Relaxed structures: PbZnSSe

In PbZnSSe, every Zn atom was replaced by Mg or Cd. Each began in the structure of PbZnSSe, and the atoms and the lattice relaxed within its symmetry.

PbMgSSe (P3m1), unstable to distortion according to a learned potential, relaxed in PBE+D3(BJ) (VASP):
{"group": "P3m1", "cell": {"a": 4.071, "c": 15.092}, "sites": [["Mg", "1b", "1/3", "2/3", 0.6395], ["Mg", "1c", "2/3", "1/3", 0.8337], ["Pb", "1b", "1/3", "2/3", 0.4349], ["Pb", "1c", "2/3", "1/3", 0.0611], ["S", "1a", 0, 0, 0.8687], ["S", "1c", "2/3", "1/3", 0.6617], ["Se", "1a", 0, 0, 0.1656], ["Se", "1c", "2/3", "1/3", 0.3347]]}

PbCdSSe (P3m1), unstable to distortion according to a learned potential, relaxed in PBE+D3(BJ) (VASP):
{"group": "P3m1", "cell": {"a": 4.14, "c": 15.483}, "sites": [["Cd", "1b", "1/3", "2/3", 0.6187], ["Cd", "1c", "2/3", "1/3", 0.8358], ["Pb", "1b", "1/3", "2/3", 0.4241], ["Pb", "1c", "2/3", "1/3", 0.0699], ["S", "1a", 0, 0, 0.887], ["S", "1c", "2/3", "1/3", 0.6635], ["Se", "1a", 0, 0, 0.1716], ["Se", "1c", "2/3", "1/3", 0.3293]]}

PbCdSSe (P3m1), held on the lattice of PbZnSSe, relaxed in PBE+D3(BJ) (VASP):
{"group": "P3m1", "cell": {"a": 3.918, "c": 15.188}, "sites": [["Cd", "1b", "1/3", "2/3", 0.608], ["Cd", "1c", "2/3", "1/3", 0.8365], ["Pb", "1b", "1/3", "2/3", 0.4208], ["Pb", "1c", "2/3", "1/3", 0.0642], ["S", "1a", 0, 0, 0.9056], ["S", "1c", "2/3", "1/3", 0.6711], ["Se", "1a", 0, 0, 0.1752], ["Se", "1c", "2/3", "1/3", 0.3187]]}
